Pt3NiS4 (R3m)

Pt3NiS4 was built from Pt3NiTe4 (R3m; itself made from PtTe by substitution) by replacing Te by S.

Method
Structure relaxed by rev-vdW-DF2 in the program VASP.

Computing times, on virtual CPUs of a shared server
Method | k-points | One run
rev-vdW-DF2 (VASP) | 12×12×12 | 2 min on 8 CPUs
r2SCAN+rVV10 (VASP) | 12×12×12 | 11 min on 8 CPUs
One run is the wall time to compute the 8-atom cell from scratch, at fixed geometry with those k-points, plus any analysis of its bands, orbitals and charges, which differs between methods.

The density of states is a broadened average over interpolated bands, and can be 20% or more from the value at the Fermi level itself. The properties listed below are for a state with no moment on Ni. The formation energy's elemental references include the S8 molecule.

Structure
The crystal is trigonal, R3m (No. 160, hexagonal axes), with a = 3.559 Å, c = 37.167 Å. Its sites are Ni 3a (0, 0, 0.8093); S 3a (0, 0, 0.4557), 3a (0, 0, 0.0527), 3a (0, 0, 0.9476), 3a (0, 0, 0.5488); Pt 3a (0, 0, 0.3101), 3a (0, 0, 0.1853), 3a (0, 0, 0.6906).

Properties
Property | rev-vdW-DF2
Formation energy (eV/atom) | −0.328
Volume per atom (Å³) | 16.99
Density of states at E_F (states/eV per atom) | 0.57

It has no band gap in rev-vdW-DF2, and the states at the Fermi level are mainly S p and Pt d.